Crystal record: SrMg2S3 (P-3m1)

SrMg2S3 was modelled from CaMg2S3 (P-3m1) by replacing Ca by Sr.

How was it computed?
r2SCAN: meta-GGA DFT (VASP), gave the structure
HSE06: hybrid DFT (VASP), at the r2SCAN geometry

Computing times, on virtual CPUs of a shared Intel Xeon server
Method | k-points | One run
r2SCAN (VASP) | 8×8×3 | 2 min on 1 CPU
mBJ (VASP) | 8×8×3 | 85 s on 1 CPU
OFR2 (VASP) | 8×8×3 | 53 s on 1 CPU
HSE06 (VASP) | 5×5×2 | 2.5 min on 2 CPUs
DD-PBE0 (VASP) | 5×5×2 | 2 min on 2 CPUs
HSE06+BSE (VASP) | 9×9×3 | 8.9 min on 16 CPUs
One run is the wall time to compute the 6-atom cell from scratch, at fixed geometry with those k-points, plus any analysis of its bands, orbitals and charges, which differs between methods. One run of DD-PBE0 (VASP) leaves out the run for its permittivity. The time of a method with +BSE in its name includes its semilocal bands and screening, but not the run whose gap it borrows.

The formation energy's elemental references include the S8 molecule. For the thermal conductivity, force constants were fitted to randomly displaced supercells, with k-meshes of their own, for the phonons' Boltzmann equation with three-phonon, four-phonon and isotope scattering. The crystal is perfect, ordered and at its 0 K volume, and conduction and scattering by electrons are left out. With r2SCAN or PBEsol, half of about 90 measured crystals came within a fifth and nine in ten within a factor of 2, not counting the softest and most anharmonic, for which no value is given. Heat that tunnels between modes is added, by Wigner's formula. Where no program gave Born charges under r2SCAN, PBEsol's were used, which in eleven tests changed a value by up to 4%. A random alloy can conduct several times less than an ordered one, and tens of times less if its masses differ widely. A learned potential lacks long-range dipole forces, and is typically 10 to 25% from DFT.

Where are the atoms?
The crystal is trigonal (P-3m1). Its primitive cell in extended XYZ format, in Å:
6
Lattice="3.8708 0 0 -1.9354 3.3522 0 0 0 9.5365" pbc="T T T"
Mg 0 2.235 3.303
Mg 1.935 1.117 6.233
S 0 0 4.768
S 0 2.235 7.65
S 1.935 1.117 1.886
Sr 0 0 0

What does the calculation predict?
Band gap (eV): r2SCAN gives 2.97, HSE06 gives 3.51
Formation energy (eV/atom): r2SCAN gives −1.865
Volume per atom (Å³): r2SCAN gives 20.62
Mean lattice thermal conductivity at 300 K (W/(m K)): r2SCAN gives 3.74

In r2SCAN the gap is indirect; the valence edge is mainly S p; the conduction edge is mainly Sr d. Excitons were added by the Bethe-Salpeter equation (HSE06+BSE, in VASP), on r2SCAN bands moved rigidly to the gap of HSE06. The equation's k-mesh and limited bands can put its refractive index 5% off, or 10% near the absorption edge. HSE06's gap is often 1 to 3 eV too narrow in a wide-gap crystal, and about 1 eV in a thin film, which puts the excitons too low by as much, and an index up to 15% too high. In HSE06+BSE, the mean refractive index at 589 nm is 2.47.

What is known of its stability?
At 0 K, r2SCAN finds no imaginary vibration at the zone centre.